Relaxed structures: In2GaAlO4

In In2GaAlO4, every In atom was replaced by Au or Hg. Each began in the structure of In2GaAlO4, and the atoms and the lattice relaxed within its symmetry.

Hg2GaAlO4 (P-3m1), unstable to distortion according to a learned potential, relaxed in PBE (VASP):
{"group": "P-3m1", "cell": {"a": 2.995, "c": 13.565}, "sites": [["Al", "1b", 0, 0, 0.5], ["Ga", "1a", 0, 0, 0], ["Hg", "2d", "1/3", "2/3", 0.2528], ["O", "2d", "1/3", "2/3", 0.0758], ["O", "2d", "1/3", "2/3", 0.431]]}

Au2GaAlO4 (P-3m1), held on the lattice of In2GaAlO4, relaxed in PBE (VASP):
{"group": "P-3m1", "cell": {"a": 2.987, "c": 13.164}, "sites": [["Al", "1b", 0, 0, 0.5], ["Au", "2d", "1/3", "2/3", 0.2533], ["Ga", "1a", 0, 0, 0], ["O", "2d", "1/3", "2/3", 0.082], ["O", "2d", "1/3", "2/3", 0.4254]]}
